Relaxed structures: TiMoAg3Al3

In TiMoAg3Al3, a fraction x of the Mo atoms was replaced by W. Every composition used one cell of 16 atoms with 2 of these sites, and the atoms and the lattice relaxed.

TiMoAg3Al3 (Pmmm), relaxed in PBEsol:
{"group": "Pmmm", "cell": {"a": 4.03, "b": 4.113, "c": 7.661}, "sites": [["Ag", "1f", 0.5, 0.5, 0], ["Ag", "2r", 0, 0.5, 0.2545], ["Al", "1c", 0, 0, 0.5], ["Al", "2s", 0.5, 0, 0.2338], ["Mo", "1a", 0, 0, 0], ["Ti", "1h", 0.5, 0.5, 0.5]]}

TiWAg3Al3 (Pmmm), relaxed in PBEsol:
{"group": "Pmmm", "cell": {"a": 3.96, "b": 4.104, "c": 7.841}, "sites": [["Ag", "1f", 0.5, 0.5, 0], ["Ag", "2r", 0, 0.5, 0.2519], ["Al", "1c", 0, 0, 0.5], ["Al", "2s", 0.5, 0, 0.2351], ["Ti", "1h", 0.5, 0.5, 0.5], ["W", "1a", 0, 0, 0]]}
